Relaxed structures: ScAlN2

In ScAlN2, one Al atom in 8 was replaced by Si, Zn or Hg. All runs used one cell of 32 atoms, in which the atoms and the lattice relaxed.

Si substituting for Al in ScAlN2 (R-3m), 1 in 8, relaxed in r2SCAN (VASP):
{"group": "R3m", "cell": {"a": 6.027, "c": 29.773}, "sites": [["Al", "3a", 0, 0, 0.1252], ["Al", "9b", 0.0009, 0.5004, 0.8723], ["Al", "9b", 0.1669, 0.3338, 0.4607], ["N", "3a", 0, 0, 0], ["N", "3a", 0, 0, 0.2426], ["N", "3a", 0, 0, 0.5005], ["N", "3a", 0, 0, 0.7569], ["N", "9b", 0.0016, 0.5008, 0.7578], ["N", "9b", 0.0134, 0.5067, 0.5014], ["N", "9b", 0.1672, 0.3344, 0.333], ["N", "9b", 0.1723, 0.3445, 0.5749], ["Sc", "3a", 0, 0, 0.378], ["Sc", "3a", 0, 0, 0.6222], ["Sc", "9b", 0.0008, 0.5004, 0.3776], ["Sc", "9b", 0.1672, 0.3344, 0.956], ["Si", "3a", 0, 0, 0.8735]]}

Si substituting for Al in ScAlN2 (R-3m), 1 in 8, relaxed in PBE (VASP):
{"group": "R3m", "cell": {"a": 6.061, "c": 29.896}, "sites": [["Al", "3a", 0, 0, 0.8751], ["Al", "9b", 0.0005, 0.5003, 0.8728], ["Al", "9b", 0.1671, 0.3343, 0.4609], ["N", "3a", 0, 0, 0.2434], ["N", "3a", 0, 0, 0.4994], ["N", "3a", 0, 0, 0.7571], ["N", "3a", 0, 0, 0], ["N", "9b", 0.001, 0.5005, 0.0003], ["N", "9b", 0.0115, 0.5057, 0.7581], ["N", "9b", 0.1675, 0.3349, 0.5759], ["N", "9b", 0.1736, 0.3473, 0.8319], ["Sc", "3a", 0, 0, 0.3777], ["Sc", "3a", 0, 0, 0.6222], ["Sc", "9b", 0.0011, 0.5006, 0.3772], ["Sc", "9b", 0.1671, 0.3342, 0.9559], ["Si", "3a", 0, 0, 0.1263]]}

Zn substituting for Al in ScAlN2 (R-3m), 1 in 8, relaxed in r2SCAN (VASP):
{"group": "R3m", "cell": {"a": 6.1, "c": 29.7}, "sites": [["Al", "3a", 0, 0, 0.1275], ["Al", "9b", 0.0001, 0.5001, 0.8722], ["Al", "9b", 0.1682, 0.3363, 0.4616], ["N", "3a", 0, 0, 0.2436], ["N", "3a", 0, 0, 0.4996], ["N", "3a", 0, 0, 0.7567], ["N", "3a", 0, 0, 0.9996], ["N", "9b", 0.0009, 0.5005, 0.0003], ["N", "9b", 0.0132, 0.5066, 0.2448], ["N", "9b", 0.1669, 0.3338, 0.0891], ["N", "9b", 0.1731, 0.3462, 0.8318], ["Sc", "3a", 0, 0, 0.3784], ["Sc", "3a", 0, 0, 0.6231], ["Sc", "9b", 0.001, 0.5005, 0.6212], ["Sc", "9b", 0.167, 0.3339, 0.7116], ["Zn", "3a", 0, 0, 0.8738]]}

Zn substituting for Al in ScAlN2 (R-3m), 1 in 8, relaxed in PBE (VASP):
{"group": "R3m", "cell": {"a": 6.136, "c": 29.822}, "sites": [["Al", "3a", 0, 0, 0.1273], ["Al", "9b", 0.0001, 0.5, 0.8724], ["Al", "9b", 0.1682, 0.3365, 0.4614], ["N", "3a", 0, 0, 0.244], ["N", "3a", 0, 0, 0.4996], ["N", "3a", 0, 0, 0.7564], ["N", "3a", 0, 0, 0.9996], ["N", "9b", 0.0012, 0.5006, 0.0004], ["N", "9b", 0.0136, 0.5068, 0.2452], ["N", "9b", 0.1669, 0.3339, 0.0888], ["N", "9b", 0.1733, 0.3465, 0.8317], ["Sc", "3a", 0, 0, 0.3782], ["Sc", "3a", 0, 0, 0.6233], ["Sc", "9b", 0.001, 0.5005, 0.6213], ["Sc", "9b", 0.167, 0.334, 0.7114], ["Zn", "3a", 0, 0, 0.874]]}

Hg substituting for Al in ScAlN2 (R-3m), 1 in 8, spin-polarized, relaxed in r2SCAN (VASP):
{"group": "R3m", "cell": {"a": 6.159, "c": 29.93}, "sites": [["Al", "3a", 0, 0, 0.126], ["Al", "9b", 0.0029, 0.5014, 0.1267], ["Al", "9b", 0.167, 0.3341, 0.2058], ["Hg", "3a", 0, 0, 0.8743], ["N", "3a", 0, 0, 0.2442], ["N", "3a", 0, 0, 0.499], ["N", "3a", 0, 0, 0.7569], ["N", "3a", 0, 0, 0.9995], ["N", "9b", 0.0022, 0.5011, 0.0008], ["N", "9b", 0.0282, 0.5141, 0.2461], ["N", "9b", 0.1674, 0.3347, 0.0885], ["N", "9b", 0.1789, 0.3578, 0.8308], ["Sc", "3a", 0, 0, 0.3777], ["Sc", "3a", 0, 0, 0.6254], ["Sc", "9b", 0.1671, 0.3342, 0.7116], ["Sc", "9b", 0.1672, 0.3344, 0.9554]]}

Hg substituting for Al in ScAlN2 (R-3m), 1 in 8, spin-polarized, relaxed in PBE (VASP) (doubtful):
{"group": "R3m", "cell": {"a": 6.191, "c": 30.081}, "sites": [["Al", "3a", 0, 0, 0.8741], ["Al", "9b", 0.0012, 0.5006, 0.1274], ["Al", "9b", 0.1677, 0.3355, 0.2067], ["Hg", "3a", 0, 0, 0.1253], ["N", "3a", 0, 0, 0.0006], ["N", "3a", 0, 0, 0.2436], ["N", "3a", 0, 0, 0.5012], ["N", "3a", 0, 0, 0.7554], ["N", "9b", 0.0014, 0.5007, 0.2453], ["N", "9b", 0.0245, 0.5123, 0.5028], ["N", "9b", 0.1678, 0.3356, 0.3326], ["N", "9b", 0.1815, 0.3629, 0.087], ["Sc", "3a", 0, 0, 0.3739], ["Sc", "3a", 0, 0, 0.6222], ["Sc", "9b", 0.0011, 0.5006, 0.6217], ["Sc", "9b", 0.0011, 0.5006, 0.3778]]}
